Relaxed structures: CdHg2Te3

Films of CdHg2Te3 with (11-20) faces were cut to different thicknesses. Each has the bulk's composition, and bare surfaces. Indices refer to the conventional cell of the ordered crystal (P3m1). On the cubic axes of the simpler crystal in which Cd and Hg aren't told apart, (11-20) is of the type {110}. The in-plane lattice was held at the bulk's, and all atoms relaxed.

The (11-20) surface of CdHg2Te3 (P3m1), 4.6 Å film, relaxed in r2SCAN (VASP):
12
Lattice="11.3718 0 0 0 8.0536 0 0 0 15.3036" pbc="T T F"
Te 1.085 1.535 6.233
Te 8.663 4.204 6.247
Te 4.873 6.922 6.233
Hg 3.656 1.177 7.284
Hg 11.244 3.83 7.291
Cd 7.437 6.493 7.291
Cd 7.437 2.466 8.013
Hg 3.656 5.203 8.02
Hg 11.244 7.857 8.013
Te 8.663 0.177 9.057
Te 4.873 2.895 9.071
Te 1.085 5.562 9.071

The (11-20) surface of CdHg2Te3 (P3m1), 4.6 Å film, relaxed in PBEsol (VASP):
12
Lattice="11.2637 0 0 0 7.9774 0 0 0 15.3036" pbc="T T F"
Te 1.073 1.515 6.24
Te 8.578 4.169 6.246
Te 4.827 6.851 6.236
Hg 3.626 1.163 7.28
Hg 11.135 3.793 7.285
Cd 7.369 6.441 7.29
Cd 7.369 2.453 8.013
Hg 3.626 5.152 8.024
Hg 11.135 7.782 8.019
Te 8.578 0.18 9.057
Te 4.827 2.863 9.067
Te 1.073 5.503 9.063

The (11-20) surface of CdHg2Te3 (P3m1), 6.9 Å film, relaxed in r2SCAN (VASP):
18
Lattice="11.3718 0 0 0 8.0536 0 0 0 17.6071" pbc="T T F"
Te 0.937 1.357 6.287
Te 8.511 4.021 6.313
Te 4.75 6.712 6.275
Hg 3.62 1.105 6.988
Hg 11.192 3.811 7.021
Cd 7.437 6.492 7
Te 8.673 0.173 8.804
Hg 0.248 0.276 8.804
Te 4.839 2.865 8.804
Cd 7.712 2.888 8.804
Te 1.104 5.553 8.804
Hg 4.031 5.679 8.804
Hg 3.62 1.105 10.619
Hg 11.192 3.811 10.586
Cd 7.437 6.492 10.607
Te 0.937 1.357 11.32
Te 8.511 4.021 11.295
Te 4.75 6.712 11.332

The (11-20) surface of CdHg2Te3 (P3m1), 6.9 Å film, relaxed in PBEsol (VASP):
18
Lattice="11.2637 0 0 0 7.9774 0 0 0 17.6071" pbc="T T F"
Te 0.927 1.342 6.31
Te 8.43 3.986 6.327
Te 4.702 6.64 6.298
Hg 3.588 1.092 7.007
Hg 11.091 3.777 7.04
Cd 7.363 6.434 7.026
Te 8.591 0.19 8.804
Hg 0.22 0.261 8.804
Te 4.808 2.837 8.804
Cd 7.652 2.884 8.804
Te 1.099 5.511 8.804
Hg 3.984 5.594 8.804
Hg 3.588 1.092 10.6
Hg 11.091 3.777 10.567
Cd 7.363 6.434 10.582
Te 0.927 1.342 11.297
Te 8.43 3.986 11.28
Te 4.702 6.64 11.309

The (11-20) surface of CdHg2Te3 (P3m1), 9.2 Å film, relaxed in r2SCAN (VASP):
24
Lattice="11.3718 0 0 0 8.0536 0 0 0 19.9107" pbc="T T F"
Te 1.038 1.468 6.204
Te 8.55 4.068 6.25
Te 4.778 6.836 6.167
Cd 7.376 6.443 7.131
Hg 3.651 1.141 7.19
Hg 11.167 3.792 7.183
Hg 3.783 5.36 8.295
Hg 0.058 7.988 8.288
Cd 7.645 2.806 8.587
Te 8.629 0.127 8.91
Te 4.827 2.83 9.039
Te 1.041 5.463 9.015
Te 1.041 1.436 10.896
Te 4.827 6.857 10.872
Te 8.629 4.153 11.001
Cd 7.645 6.833 11.324
Hg 3.783 1.333 11.616
Hg 0.058 3.961 11.622
Hg 3.651 5.168 12.721
Hg 11.167 7.819 12.728
Cd 7.376 2.416 12.78
Te 8.55 0.041 13.661
Te 4.778 2.809 13.744
Te 1.038 5.495 13.706

The (11-20) surface of CdHg2Te3 (P3m1), 9.2 Å film, relaxed in PBEsol (VASP):
24
Lattice="11.2637 0 0 0 7.9774 0 0 0 19.9107" pbc="T T F"
Te 4.722 6.718 6.226
Te 0.988 1.403 6.25
Te 8.454 4.015 6.271
Hg 3.591 1.098 7.164
Hg 11.062 3.743 7.165
Cd 7.313 6.376 7.157
Hg 0.085 0.055 8.497
Hg 3.809 5.375 8.472
Cd 7.584 2.782 8.61
Te 8.535 0.126 8.931
Te 4.78 2.775 9.001
Te 1.026 5.421 8.978
Te 1.026 1.432 10.932
Te 4.78 6.764 10.91
Te 8.535 4.115 10.979
Cd 7.584 6.771 11.3
Hg 3.809 1.386 11.439
Hg 0.085 4.043 11.414
Hg 3.591 5.087 12.747
Hg 11.062 7.732 12.745
Cd 7.313 2.388 12.754
Te 8.454 0.026 13.64
Te 4.722 2.729 13.685
Te 0.988 5.392 13.66
